Relaxed structures from a DFT study of Mo on Ga's site in GaAs (F-43m)

They can include metastable forms, forms that only their symmetry keeps from distorting, and reference structures, such as a clean host or a free molecule. Many lattices were held, and may come from another functional.

A supercell with the defect (32 As, 31 Ga and 1 Mo atoms, charge +1, net moment 2 μB), relaxed in r2SCAN:
64
Lattice="0 11.3437 0 -11.3437 0 0 0 0 11.3437" pbc="T T T"
Ga -2.856 2.854 0.024
Ga -5.672 5.67 0
Ga 0 5.67 0
Ga -8.488 8.486 0.024
Ga -5.672 11.342 0
Mo 0 11.342 0
As -9.918 1.424 1.426
As -4.262 1.417 1.419
As -7.088 4.254 1.423
As -1.419 4.261 1.419
As -9.925 7.08 1.419
As -4.256 7.086 1.423
As -7.081 9.923 1.419
As -1.425 9.916 1.426
Ga -5.671 2.837 2.84
Ga -8.504 5.671 2.84
Ga -2.839 5.669 2.84
Ga -5.673 8.502 2.84
Ga -2.856 0.022 2.856
Ga -0.024 2.854 2.856
Ga -11.32 8.486 2.856
Ga -8.488 11.318 2.856
As -7.088 1.421 4.256
As -1.419 1.417 4.262
As -9.921 4.254 4.256
As -4.256 4.253 4.256
As -7.088 7.086 4.256
As -1.423 7.086 4.256
As -9.925 9.923 4.262
As -4.256 9.919 4.256
Ga -8.504 2.837 5.673
Ga -2.839 2.837 5.671
Ga -5.672 5.67 5.672
Ga 0 5.67 5.672
Ga -8.504 8.502 5.671
Ga -2.839 8.502 5.673
Ga -5.672 11.342 5.672
Ga 0 11.342 5.672
As -9.925 1.417 7.081
As -4.256 1.421 7.088
As -7.088 4.254 7.088
As -1.423 4.254 7.088
As -9.921 7.086 7.088
As -4.256 7.086 7.088
As -7.088 9.918 7.088
As -1.419 9.923 7.082
Ga -8.488 0.022 8.488
Ga -5.672 2.837 8.504
Ga -11.32 2.854 8.488
Ga -8.504 5.669 8.504
Ga -2.839 5.671 8.505
Ga -5.671 8.502 8.505
Ga -0.024 8.486 8.488
Ga -2.856 11.318 8.488
As -7.081 1.417 9.925
As -1.425 1.424 9.918
As -9.925 4.261 9.925
As -4.256 4.254 9.921
As -7.088 7.086 9.921
As -1.419 7.08 9.925
As -9.918 9.917 9.918
As -4.262 9.923 9.925
Ga -8.488 2.854 11.32
Ga -2.856 8.486 11.32

A supercell with the defect (108 As, 107 Ga and 1 Mo atoms, charge +1, net moment 2 μB), relaxed in r2SCAN:
216
Lattice="0 17.0155 0 -17.0155 0 0 0 0 17.0155" pbc="T T T"
Ga -11.333 0 0
Ga -5.682 0 0
Mo 0 0 0
Ga -8.508 2.838 0
Ga -2.858 2.858 0.025
Ga -5.675 5.675 0.005
Ga 0 5.682 0
Ga -14.177 8.508 0
Ga -8.508 8.508 0
Ga -2.838 8.508 0
Ga -11.34 11.341 0.005
Ga 0 11.333 0
Ga -14.158 14.158 0.025
Ga -8.508 14.177 0
As -15.591 1.425 1.425
As -9.923 1.418 1.419
As -4.267 1.42 1.42
As -12.759 4.257 1.423
As -7.092 4.255 1.419
As -1.42 4.266 1.42
As -15.597 7.093 1.419
As -9.926 7.089 1.419
As -4.256 7.092 1.419
As -12.76 9.923 1.419
As -7.09 9.926 1.419
As -1.419 9.923 1.419
As -15.596 12.749 1.42
As -9.923 12.76 1.419
As -4.257 12.758 1.423
As -12.749 15.595 1.42
As -7.093 15.597 1.419
As -1.425 15.591 1.425
Ga -8.508 0 2.838
Ga -11.338 2.835 2.835
Ga -5.68 2.843 2.843
Ga -14.18 5.677 2.835
Ga -8.508 5.674 2.837
Ga -2.843 5.68 2.843
Ga -11.342 8.507 2.837
Ga -5.674 8.509 2.837
Ga 0 8.508 2.838
Ga -14.172 11.335 2.843
Ga -8.507 11.342 2.837
Ga -2.835 11.339 2.835
Ga -11.335 14.172 2.843
Ga -5.677 14.18 2.835
Ga -2.858 0.025 2.858
Ga -0.025 2.858 2.858
Ga -16.991 14.158 2.858
Ga -14.158 16.991 2.858
As -12.759 1.422 4.257
As -7.092 1.418 4.256
As -1.42 1.42 4.267
As -15.593 4.257 4.257
As -9.926 4.254 4.255
As -4.256 4.256 4.256
As -12.761 7.089 4.255
As -7.091 7.091 4.255
As -1.419 7.092 4.256
As -15.597 9.923 4.256
As -9.925 9.925 4.255
As -4.255 9.926 4.255
As -12.759 12.759 4.256
As -7.09 12.761 4.255
As -1.423 12.758 4.257
As -15.596 15.595 4.267
As -9.924 15.597 4.256
As -4.257 15.593 4.257
Ga -5.675 0.005 5.675
Ga 0 0 5.682
Ga -14.18 2.835 5.677
Ga -8.508 2.838 5.674
Ga -2.843 2.843 5.68
Ga -11.343 5.673 5.672
Ga -5.674 5.675 5.674
Ga -0.005 5.675 5.675
Ga -14.178 8.507 5.674
Ga -8.508 8.508 5.673
Ga -2.837 8.509 5.674
Ga -17.01 11.341 5.675
Ga -11.341 11.341 5.674
Ga -5.672 11.343 5.672
Ga -14.172 14.172 5.68
Ga -8.507 14.178 5.674
Ga -2.835 14.18 5.677
Ga -11.34 17.011 5.675
As -15.597 1.418 7.093
As -9.926 1.418 7.09
As -4.256 1.418 7.092
As -12.761 4.254 7.09
As -7.091 4.255 7.091
As -1.419 4.255 7.092
As -15.597 7.089 7.09
As -9.926 7.09 7.09
As -4.255 7.091 7.091
As -12.761 9.925 7.091
As -7.09 9.925 7.09
As -1.419 9.926 7.09
As -15.597 12.76 7.092
As -9.925 12.761 7.091
As -4.255 12.761 7.09
As -12.76 15.597 7.092
As -7.09 15.597 7.09
As -1.419 15.597 7.093
Ga -14.177 0 8.508
Ga -8.508 0 8.508
Ga -2.838 0 8.508
Ga -11.342 2.838 8.507
Ga -5.674 2.838 8.508
Ga 0 2.838 8.508
Ga -14.178 5.674 8.507
Ga -8.508 5.673 8.508
Ga -2.837 5.674 8.508
Ga -11.342 8.508 8.508
Ga -5.673 8.508 8.508
Ga 0 8.508 8.508
Ga -14.178 11.342 8.508
Ga -8.508 11.343 8.508
Ga -2.837 11.342 8.507
Ga -11.342 14.178 8.508
Ga -5.674 14.178 8.507
Ga 0 14.177 8.508
As -12.76 1.418 9.924
As -7.09 1.418 9.926
As -1.419 1.418 9.923
As -15.597 4.255 9.924
As -9.925 4.255 9.925
As -4.255 4.254 9.926
As -12.761 7.091 9.925
As -7.09 7.09 9.926
As -1.419 7.089 9.926
As -15.597 9.926 9.926
As -9.926 9.925 9.926
As -4.255 9.925 9.925
As -12.761 12.761 9.926
As -7.091 12.761 9.925
As -1.419 12.76 9.924
As -15.597 15.597 9.923
As -9.926 15.597 9.926
As -4.256 15.597 9.924
Ga -11.34 0.005 11.34
Ga 0 0 11.333
Ga -14.172 2.843 11.335
Ga -8.507 2.838 11.342
Ga -2.835 2.835 11.338
Ga -17.01 5.675 11.34
Ga -11.341 5.675 11.341
Ga -5.672 5.673 11.343
Ga -14.178 8.509 11.342
Ga -8.508 8.508 11.342
Ga -2.837 8.507 11.342
Ga -11.343 11.343 11.343
Ga -5.674 11.341 11.341
Ga -0.005 11.341 11.34
Ga -14.18 14.18 11.338
Ga -8.508 14.178 11.342
Ga -2.843 14.172 11.335
Ga -5.675 17.011 11.34
As -15.596 1.42 12.749
As -1.42 15.595 12.749
As -9.923 1.418 12.76
As -4.257 1.422 12.759
As -12.759 4.256 12.759
As -7.09 4.254 12.761
As -1.423 4.257 12.759
As -15.597 7.092 12.76
As -9.925 7.091 12.761
As -4.255 7.089 12.761
As -12.761 9.926 12.761
As -7.091 9.925 12.761
As -1.419 9.923 12.76
As -15.593 12.758 12.759
As -9.926 12.761 12.761
As -4.256 12.759 12.759
As -12.759 15.593 12.759
As -7.092 15.597 12.76
Ga -14.158 0.025 14.158
Ga -8.508 0 14.177
Ga -11.335 2.843 14.172
Ga -5.677 2.835 14.18
Ga -16.991 2.858 14.158
Ga -14.172 5.68 14.172
Ga -8.507 5.674 14.178
Ga -2.835 5.677 14.18
Ga -11.342 8.509 14.178
Ga -5.674 8.507 14.178
Ga 0 8.508 14.177
Ga -14.18 11.339 14.18
Ga -8.508 11.342 14.178
Ga -2.843 11.335 14.172
Ga -11.338 14.18 14.18
Ga -5.68 14.172 14.172
Ga -0.025 14.158 14.158
Ga -2.858 16.991 14.158
As -12.749 1.42 15.596
As -7.093 1.418 15.597
As -1.425 1.425 15.591
As -15.596 4.266 15.596
As -9.923 4.255 15.597
As -4.257 4.257 15.593
As -12.76 7.092 15.597
As -7.09 7.089 15.597
As -1.419 7.093 15.597
As -15.597 9.923 15.597
As -9.926 9.926 15.597
As -4.256 9.923 15.597
As -1.42 12.749 15.596
As -12.759 12.758 15.593
As -7.092 12.76 15.597
As -15.591 15.591 15.591
As -9.923 15.597 15.597
As -4.267 15.595 15.596
Ga -14.158 2.858 16.991
Ga -11.34 5.675 17.01
Ga -5.675 11.341 17.01
Ga -2.858 14.158 16.991

A supercell with the defect (32 As, 31 Ga and 1 Mo atoms, charge +1, net moment 2 μB), relaxed in HSE06 with r2SCAN's correction to the forces for the k-mesh:
64
Lattice="0 11.3332 0 -11.3332 0 0 0 0 11.3332" pbc="T T T"
Ga -5.667 0 0
Mo 0 0 0
Ga -2.853 2.852 0.026
Ga -5.667 5.666 0
Ga 0 5.667 0
Ga -8.481 8.48 0.026
As -9.907 1.427 1.424
As -4.258 1.418 1.418
As -7.081 4.252 1.421
As -1.418 4.26 1.418
As -9.916 7.075 1.418
As -4.251 7.082 1.421
As -7.074 9.916 1.418
As -1.426 9.908 1.426
Ga -5.667 2.837 2.837
Ga -8.497 5.667 2.837
Ga -2.837 5.666 2.837
Ga -5.667 8.496 2.837
Ga -2.853 0.023 2.853
Ga -0.026 2.852 2.853
Ga -11.31 8.48 2.853
Ga -8.481 11.308 2.853
As -7.081 1.422 4.251
As -1.418 1.418 4.258
As -9.911 4.252 4.251
As -4.251 4.252 4.251
As -7.082 7.082 4.251
As -1.421 7.082 4.251
As -9.916 9.915 4.258
As -4.251 9.912 4.251
Ga -5.667 0 5.667
Ga 0 0 5.667
Ga -8.497 2.837 5.667
Ga -2.837 2.837 5.667
Ga -5.667 5.666 5.667
Ga 0 5.666 5.667
Ga -8.497 8.496 5.667
Ga -2.837 8.496 5.667
As -9.915 1.418 7.074
As -4.251 1.422 7.081
As -7.082 4.252 7.082
As -1.421 4.252 7.081
As -9.911 7.082 7.081
As -4.251 7.082 7.082
As -7.081 9.913 7.081
As -1.418 9.916 7.074
Ga -8.48 0.025 8.48
Ga -5.667 2.837 8.497
Ga -11.308 2.853 8.48
Ga -8.497 5.667 8.497
Ga -2.837 5.667 8.497
Ga -5.667 8.496 8.497
Ga -0.026 8.48 8.481
Ga -2.853 11.308 8.481
As -7.074 1.418 9.915
As -1.424 1.426 9.907
As -9.915 4.259 9.915
As -4.251 4.252 9.911
As -7.081 7.082 9.911
As -1.418 7.075 9.916
As -9.907 9.909 9.907
As -4.258 9.915 9.916
Ga -8.48 2.853 11.308
Ga -2.853 8.48 11.31

A supercell with the defect (32 As, 31 Ga and 1 Mo atoms, charge +1, net moment 2 μB), relaxed in PBEsol with r2SCAN's correction to the forces for the k-mesh:
64
Lattice="0 11.3667 0 -11.3667 0 0 0 0 11.3667" pbc="T T T"
Ga -5.683 0.001 -0.001
Ga -2.855 2.857 0.021
Ga -5.685 5.681 0.001
Ga 0.001 5.684 -0.001
Ga -8.51 8.512 0.021
Mo -0.003 11.364 0.003
As -9.956 1.411 1.408
As -4.269 1.423 1.42
As -7.104 4.262 1.428
As -1.419 4.272 1.419
As -9.944 7.098 1.42
As -4.263 7.104 1.426
As -7.095 9.947 1.419
As -1.41 9.957 1.41
Ga -5.682 2.843 2.846
Ga -8.524 5.684 2.846
Ga -2.846 5.68 2.846
Ga -5.687 8.521 2.846
Ga -2.859 0.024 2.859
Ga -0.021 2.857 2.855
Ga -11.343 8.508 2.859
Ga -8.51 11.346 2.855
As -7.104 1.425 4.263
As -1.42 1.423 4.269
As -9.941 4.263 4.263
As -4.264 4.264 4.264
As -7.103 7.102 4.264
As -1.426 7.104 4.263
As -9.944 9.947 4.269
As -4.263 9.94 4.263
Ga 0.001 0.001 5.683
Ga -8.522 2.845 5.685
Ga -2.846 2.843 5.682
Ga -5.684 5.683 5.684
Ga -0.001 5.681 5.685
Ga -8.524 8.521 5.682
Ga -2.846 8.521 5.687
Ga -5.685 11.365 5.685
As -9.944 1.422 7.095
As -4.263 1.425 7.104
As -7.102 4.265 7.102
As -1.428 4.262 7.104
As -9.941 7.104 7.104
As -4.264 7.102 7.103
As -7.104 9.939 7.104
As -1.419 9.947 7.095
Ga -8.51 0.022 8.51
Ga -5.685 2.845 8.522
Ga -11.345 2.857 8.51
Ga -8.522 5.682 8.522
Ga -2.846 5.684 8.524
Ga -5.682 8.521 8.524
Ga -0.021 8.512 8.51
Ga -2.855 11.346 8.51
As -7.095 1.422 9.944
As -9.944 4.272 9.944
As -4.263 4.263 9.941
As -7.104 7.104 9.941
As -1.42 7.098 9.944
As -4.269 9.947 9.944
As -1.408 1.411 9.956
As -9.956 9.959 9.956
Ga -8.51 2.857 11.345
Ga -2.859 8.508 11.343
